Orthorhombic TaMoN2 from first principles

TaMoN2 was derived from TaWN2 (Pmn21; itself made from WN by substitution) by replacing W by Mo.

Method
r2SCAN: meta-GGA DFT (our DFT code), gave the structure
HSE06: hybrid DFT (our DFT code), at the r2SCAN geometry
PBEsol: plane-wave DFT (our DFT code), relaxed for itself

Computing times, on virtual CPUs of a shared AMD EPYC server
Method | k-points | One run
r2SCAN (our DFT code) | 11×7×6 | 66 s on 1 CPU
r2SCAN (VASP) | 11×7×6 | not given
PBEsol (our DFT code) | 11×7×6 | 69 s on 1 CPU
LAK (VASP) | 11×7×6 | not given
rMS-RPBEl (VASP) | 11×7×6 | not given
HSE06 (our DFT code) | 9×6×5 | 60 s on 4 CPUs
HSE12s+SOC (our DFT code) | 9×6×5 | 4.4 min on 12 CPUs
One run is the wall time to compute the 8-atom cell from scratch, at fixed geometry with those k-points, plus any analysis of its bands, orbitals and charges, which differs between methods.

A machine-learned potential finds that this structure, once disturbed, distorts and gains at least 53 meV per atom. HSE06 tends to make a metal's bands too wide and its moments too large, so a GGA is often nearer to measurement. The density of states is a broadened average over interpolated bands, and can be 20% or more from the value at the Fermi level itself.

Structure
The crystal is orthorhombic (Pmn21). Its primitive cell in POSCAR format:
TaMoN2
1.0
3.1958 0 0
0 5.168 0
0 0 6.0164
N Ta Mo
4 2 2
Direct
0 0.0742 0.0302
0.5 0.9258 0.5302
0.5 0.5368 0.0183
0 0.4632 0.5183
0 0.0937 0.3625
0.5 0.9063 0.8625
0.5 0.5708 0.339
0 0.4292 0.839

Stability
At 0 K, PBEsol finds no imaginary vibration at the zone centre.

Properties
Property | Method and value
Formation energy (eV/atom) | r2SCAN gives −0.569, PBEsol gives −0.587
Volume per atom (Å³) | r2SCAN gives 12.42, PBEsol gives 12.21
Bulk modulus (GPa) | PBEsol gives 259
Density of states at E_F (states/eV per atom) | r2SCAN gives 0.50, HSE06 gives 0.33, PBEsol gives 0.52
Shear modulus (GPa) | PBEsol gives 46
Debye temperature from elasticity (K) | PBEsol gives 309

It has no band gap in r2SCAN, and the states at the Fermi level are mainly Mo d and Ta d. It has none in HSE06 or HSE12s+SOC either. rMS-RPBEl in the program VASP disagrees on the formation energy, giving −0.254 eV/atom. The machine-learned potential PET-MAD-S 1.6 disagrees on the shear modulus, giving 72 GPa.